Relaxed structures: W2Mo2SSe7

One point defect at a time was put into W2Mo2SSe7: S-on-Se antisite (site 5 of 7); Mo vacancy (site 1 of 2); Li interstitial. The perfect cell has 24 atoms. Its lattice was held, and the atoms relaxed.

W2Mo2SSe7 (Cm), relaxed in PBE+D3(BJ):
{"group": "Cm", "cell": {"a": 26.024, "b": 3.261, "c": 5.647, "beta": 102.52}, "sites": [["Mo", "2a", 0.3753, 0.5, 0.5422], ["Mo", "2a", 0.3754, 0, 0.0417], ["S", "2a", 0.0633, 0, 0.7303], ["Se", "2a", 0.057, 0.5, 0.2236], ["Se", "2a", 0.1896, 0.5, 0.3558], ["Se", "2a", 0.1908, 0, 0.8582], ["Se", "2a", 0.3092, 0, 0.6426], ["Se", "2a", 0.3094, 0.5, 0.1425], ["Se", "2a", 0.4414, 0.5, 0.2754], ["Se", "2a", 0.4416, 0, 0.7739], ["W", "2a", 0.1234, 0.5, 0.9535], ["W", "2a", 0.1234, 0, 0.4602]]}

A neutral S-on-Se antisite (site 5 of 7) in W2Mo2SSe7 (Cm), 24-atom cell, relaxed in PBE+D3(BJ):
24
Lattice="-1.1574 -3.2614 5.5274 1.1574 -3.2614 -5.5274 11.8545 1.6307 5.3647" pbc="T T T"
Se 2.219 -3.261 -3.378
Mo 3.511 -3.261 -1.207
Se 1.67 -4.889 -0.616
Se 1.67 -1.633 -0.616
Se 8.1 -3.261 -0.235
Se 4.955 -1.631 0.076
W 9.547 -1.632 1.056
Mo 2.923 -4.908 1.581
Mo 2.922 -1.614 1.581
Se 1.094 -3.261 2.153
Se 7.486 -4.896 2.534
Se 7.487 -1.627 2.533
Se 4.373 -3.261 2.836
S 4.216 0 2.804
S 10.661 -1.632 3.193
W 8.977 -3.262 3.781
W 8.98 0 3.783
Mo 2.348 -3.261 4.339
Se 6.945 -3.262 5.296
Se 3.798 -1.63 5.603
Se 10.239 -3.261 5.987
Se 10.241 -0.001 5.989
W 8.389 -1.63 6.584
S 9.504 -1.63 8.72

A neutral Mo vacancy (site 1 of 2) in W2Mo2SSe7 (Cm), 24-atom cell, relaxed in PBE+D3(BJ):
23
Lattice="-1.1574 -3.2614 5.5274 1.1574 -3.2614 -5.5274 11.8545 1.6307 5.3647" pbc="T T T"
Se 2.437 -3.264 -2.924
Se 1.526 -5.206 -0.519
Se 1.54 -1.331 -0.525
Se 8.092 -3.26 -0.212
Se 4.826 -1.753 -0.117
W 9.541 -1.632 1.079
Mo 2.911 -4.979 1.566
Mo 2.901 -1.558 1.571
Se 1.122 -3.266 2.101
Se 7.487 -4.888 2.548
Se 7.488 -1.639 2.554
Se 4.6 -0.005 2.551
Se 4.384 -3.262 2.729
S 10.654 -1.633 3.22
W 8.973 -3.264 3.812
W 8.97 -0.002 3.804
Mo 2.413 -3.257 4.275
Se 6.924 -3.265 5.318
Se 3.637 -1.45 5.374
Se 10.235 -3.267 6.021
Se 10.235 0.002 6.015
W 8.382 -1.632 6.597
S 9.487 -1.633 8.731

A neutral Li interstitial in W2Mo2SSe7 (Cm), 24-atom cell, relaxed in PBE+D3(BJ):
25
Lattice="-1.1574 -3.2614 5.5274 1.1574 -3.2614 -5.5274 11.8545 1.6307 5.3647" pbc="T T T"
Se 2.167 -3.329 -3.408
Mo 3.432 -3.335 -1.217
Se 1.573 -4.956 -0.654
Se 1.608 -1.696 -0.611
Se 7.935 -3.327 -0.342
Se 4.882 -1.696 0.05
W 9.394 -1.702 0.938
Mo 2.85 -4.957 1.53
Mo 2.852 -1.695 1.56
Se 1.01 -3.324 2.12
Se 7.328 -4.96 2.42
Se 7.326 -1.694 2.42
Li 12.153 -0.066 2.692
Se 4.308 -3.332 2.81
Se 4.308 -0.061 2.81
S 10.493 -1.714 3.083
W 8.812 -3.327 3.674
W 8.82 -0.066 3.682
Mo 2.274 -3.316 4.312
Se 6.777 -3.327 5.187
Se 3.734 -1.695 5.572
Se 10.095 -3.327 5.85
Se 10.104 -0.066 5.883
W 8.237 -1.691 6.465
S 9.335 -1.679 8.61
